Relaxed structures: RuBiO4

Films of RuBiO4 with (001) faces were cut to different thicknesses. Each has the bulk's composition, and bare surfaces. Indices refer to the conventional cell of the ordered crystal (P21/c). The in-plane lattice was held at the bulk's, and all atoms relaxed.

RuBiO4 (P21/c), relaxed in r2SCAN:
{"group": "P2_1/c", "cell": {"a": 7.513, "b": 5.396, "c": 7.479, "beta": 101.06}, "sites": [["Bi", "4e", 0.1597, 0.2174, 0.3919], ["O", "4e", 0.1128, 0.5283, 0.1777], ["O", "4e", 0.1803, 0.0049, 0.1305], ["O", "4e", 0.3342, 0.647, 0.9498], ["O", "4e", 0.4433, 0.0834, 0.7991], ["Ru", "4e", 0.3401, 0.7347, 0.2041]]}

The (001) surface of RuBiO4 (P21/c), 3.7 Å film, relaxed in PBEsol:
12
Lattice="7.4877 0 0 0 5.3915 0 0 0 15.9208" pbc="T T F"
O 2.205 3.674 6.373
Bi 1.058 1.531 7.008
O 6.672 0.123 7.209
O 6.68 2.645 7.354
O 4.029 0.095 7.776
Ru 5.335 1.361 7.924
Ru 2.854 4.057 7.997
O 4.16 2.791 8.145
O 1.509 5.341 8.567
O 1.517 2.819 8.712
Bi 7.131 4.227 8.913
O 5.984 0.978 9.548

The (001) surface of RuBiO4 (P21/c), 3.7 Å film, relaxed in r2SCAN:
12
Lattice="7.5128 0 0 0 5.3961 0 0 0 15.9208" pbc="T T F"
O 2.235 3.698 6.35
Bi 1.045 1.504 6.993
O 6.705 0.101 7.261
O 6.706 2.633 7.353
O 4.034 0.134 7.744
Ru 5.35 1.367 7.945
Ru 2.866 4.065 7.975
O 4.182 2.832 8.177
O 1.51 5.331 8.568
O 1.511 2.799 8.66
Bi 7.172 4.202 8.927
O 5.982 1 9.571

The (001) surface of RuBiO4 (P21/c), 7.3 Å film, relaxed in PBEsol:
24
Lattice="7.4877 0 0 0 5.3915 0 0 0 19.5764" pbc="T T F"
O 2.176 3.648 6.521
Bi 1.344 1.585 6.912
O 6.144 5.358 7.121
O 3.564 0.461 7.481
O 6.855 2.408 7.457
Ru 5.241 1.353 7.848
O 4.295 2.929 8.084
Ru 2.909 4.146 8.152
O 1.31 5.325 8.516
O 1.649 2.711 8.798
Bi 7.016 4.11 8.904
O 5.527 0.807 9.551
O 3.363 4.584 10.026
Bi 1.874 1.282 10.673
O 7.241 2.68 10.778
O 0.092 0.067 11.06
Ru 5.981 1.245 11.424
O 4.595 2.463 11.493
Ru 3.649 4.039 11.729
O 2.035 2.984 12.12
O 5.326 4.93 12.096
O 2.745 0.033 12.456
Bi 0.058 3.807 12.664
O 6.714 1.744 13.055

The (001) surface of RuBiO4 (P21/c), 7.3 Å film, relaxed in r2SCAN:
24
Lattice="7.5128 0 0 0 5.3961 0 0 0 19.5764" pbc="T T F"
O 2.184 3.631 6.513
Bi 1.327 1.574 6.91
O 6.125 5.365 7.098
O 3.549 0.467 7.505
O 6.889 2.408 7.475
Ru 5.246 1.353 7.839
O 4.312 2.937 8.066
Ru 2.904 4.145 8.138
O 1.276 5.303 8.496
O 1.652 2.678 8.786
Bi 7.021 4.1 8.907
O 5.545 0.844 9.547
O 3.374 4.552 10.03
Bi 1.899 1.296 10.669
O 7.267 2.718 10.79
O 0.131 0.093 11.081
Ru 6.016 1.251 11.438
O 4.607 2.459 11.511
Ru 3.674 4.043 11.737
O 2.031 2.988 12.101
O 5.371 4.929 12.072
O 2.795 0.031 12.479
Bi 0.08 3.822 12.666
O 6.735 1.765 13.063

The (001) surface of RuBiO4 (P21/c), 11.0 Å film, relaxed in PBEsol:
36
Lattice="7.4877 0 0 0 5.3915 0 0 0 23.232" pbc="T T F"
O 2.297 3.622 6.571
Bi 1.359 1.621 6.923
O 6.107 0.002 7.088
O 6.857 2.454 7.392
O 3.552 0.502 7.645
Ru 5.261 1.399 7.84
O 4.343 2.983 8.158
Ru 2.912 4.18 8.229
O 1.289 5.337 8.503
O 1.617 2.728 8.811
Bi 6.979 4.111 8.901
O 5.556 0.712 9.53
O 3.256 4.481 10.126
Bi 2.006 1.213 10.578
O 7.066 2.705 10.735
O 0.114 0.149 11.078
O 4.364 2.321 11.174
Ru 5.934 1.26 11.34
Ru 3.657 3.955 11.892
O 5.227 5.016 12.058
O 1.989 2.845 12.154
O 2.525 0.009 12.497
Bi 0.097 3.909 12.654
O 6.335 1.785 13.106
O 4.035 3.408 13.702
Bi 2.612 1.415 14.331
O 0.486 0.033 14.421
O 0.814 2.641 14.729
Ru 6.679 1.484 15.003
O 5.248 0.287 15.073
Ru 4.33 4.095 15.392
O 6.039 3.197 15.587
O 2.734 5.15 15.84
O 3.484 2.697 16.144
Bi 0.744 4.317 16.309
O 7.294 0.926 16.661
